MgNi2O3 (Immm)

This crystal was modelled from MgCu2O3 (Pmmn) by replacing Cu by Ni.

r2SCAN: meta-GGA DFT (VASP), gave the structure
HSE06: hybrid DFT (VASP), at the r2SCAN geometry
PBEsol: plane-wave DFT (VASP), relaxed for itself
MACE-MPA-0: machine-learned potential, relaxed for itself

Computing times, on virtual CPUs of a shared Intel Xeon server
Method | k-points | One run
r2SCAN (VASP) | 8×3×10 | not given
r2SCAN (GPAW) | 8×3×10 | 15 min on 8 CPUs
PBEsol (VASP) | 8×3×10 | not given
HSE06 (VASP) | 4×2×5 | not given
MACE-MPA-0 | n/a | under 1 s on 1 CPU
PBEsol+DMFT (w2dynamics) | 12×12×12 | not given
One run is the wall time to compute the 12-atom cell from scratch, at fixed geometry with those k-points, plus any analysis of its bands, orbitals and charges, which differs between methods. DMFT's k-points and times are for primitive cells, which can have fewer atoms, and one run covers its bands and all the iterations of its loop.

The density of states is a broadened average over interpolated bands, and can be 20% or more from the value at the Fermi level itself. The spins were started parallel, and another order may lie lower.

The crystal is orthorhombic (Immm). Its 12-atom cell in fractional coordinates:
a, b, c = 4.188, 8.843, 2.968 Å; α, β, γ = 90°, 90°, 90°
O 0 0.5 0.75
O 0.5 0 0.25
O 0 0.8339 0.75
O 0.5 0.6661 0.25
O 0 0.1661 0.75
O 0.5 0.3339 0.25
Mg 0 0 0.25
Mg 0.5 0.5 0.75
Ni 0 0.3317 0.25
Ni 0.5 0.1683 0.75
Ni 0 0.6683 0.25
Ni 0.5 0.8317 0.75

Property | Method and value
Band gap (eV) | r2SCAN gives 1.22, HSE06 gives 3.54, PBEsol gives 0.00
Formation energy (eV/atom) | r2SCAN gives −1.784, PBEsol gives −1.327
Spin moment per atom (μB) | r2SCAN gives 0.67, HSE06 gives 0.67, PBEsol gives 0.62
Volume per atom (Å³) | r2SCAN gives 9.16, PBEsol gives 9.04, MACE-MPA-0 gives 9.62
Bulk modulus (GPa) | MACE-MPA-0 gives 154
Density of states within 0.4 eV of E_F (states/eV per atom) | PBEsol gives 0.39

In r2SCAN the valence edge is mainly O p and Ni d; the conduction edge is mainly Ni d. In GPAW, r2SCAN gives a band gap of 1.37 eV. Dynamical mean-field theory (PBEsol+DMFT in w2dynamics; U = 8.9 eV and J = 0.93 eV on Ni d; a static U of 8 eV on O p) describes the paramagnet at 600 K. Such results depend on U and J, and a gap is typically 0.6 eV off. The paramagnet is an insulator, whose gap is set by a wide band with few states. It has a gap of about 4.8 eV and unscreened d moments of up to 1.9 μB.

At 0 K, MACE-MPA-0 finds no imaginary vibration in a supercell of 48 atoms.